Relaxed structures: ZrSnS2Se2

In ZrSnS2Se2, a fraction x of the Zr atoms was replaced by Ta. Every composition used one cell of 12 atoms with 2 of these sites, and the atoms and the lattice relaxed.

ZrSnS2Se2 (C2/m), relaxed in r2SCAN+rVV10:
{"group": "C2/m", "cell": {"a": 6.453, "b": 3.727, "c": 12.075, "beta": 90.0}, "sites": [["S", "4i", 0.1667, 0.5, 0.6195], ["Se", "4i", 0.1666, 0.5, 0.1321], ["Sn", "2c", 0, 0, 0.5], ["Zr", "2a", 0, 0, 0]]}

ZrSnS2Se2 (C2/m), relaxed in rVV10:
{"group": "C2/m", "cell": {"a": 6.551, "b": 3.785, "c": 11.953, "beta": 90.0}, "sites": [["S", "4i", 0.1667, 0.5, 0.3764], ["Se", "4i", 0.1666, 0.5, 0.8649], ["Sn", "2c", 0, 0, 0.5], ["Zr", "2a", 0, 0, 0]]}

ZrTaSn2S4Se4 (C2/m), relaxed in rVV10:
{"group": "C2/m", "cell": {"a": 24.835, "b": 3.704, "c": 6.432, "beta": 104.95}, "sites": [["S", "4i", 0.1871, 0, 0.8547], ["S", "4i", 0.1873, 0.5, 0.3539], ["Se", "4i", 0.0671, 0.5, 0.9094], ["Se", "4i", 0.068, 0, 0.3914], ["Sn", "4i", 0.2499, 0.5, 0.7499], ["Ta", "2a", 0, 0, 0], ["Zr", "2d", 0, 0.5, 0.5]]}

TaSnS2Se2 (C2/m), relaxed in r2SCAN+rVV10:
{"group": "C2/m", "cell": {"a": 6.205, "b": 3.581, "c": 12.17, "beta": 90.13}, "sites": [["S", "4i", 0.1662, 0.5, 0.3771], ["Se", "4i", 0.1665, 0.5, 0.8692], ["Sn", "2c", 0, 0, 0.5], ["Ta", "2a", 0, 0, 0]]}

TaSnS2Se2 (C2/m), relaxed in rVV10:
{"group": "C2/m", "cell": {"a": 6.314, "b": 3.646, "c": 12.063, "beta": 90.12}, "sites": [["S", "4i", 0.1662, 0.5, 0.3733], ["Se", "4i", 0.1664, 0.5, 0.8661], ["Sn", "2c", 0, 0, 0.5], ["Ta", "2a", 0, 0, 0]]}
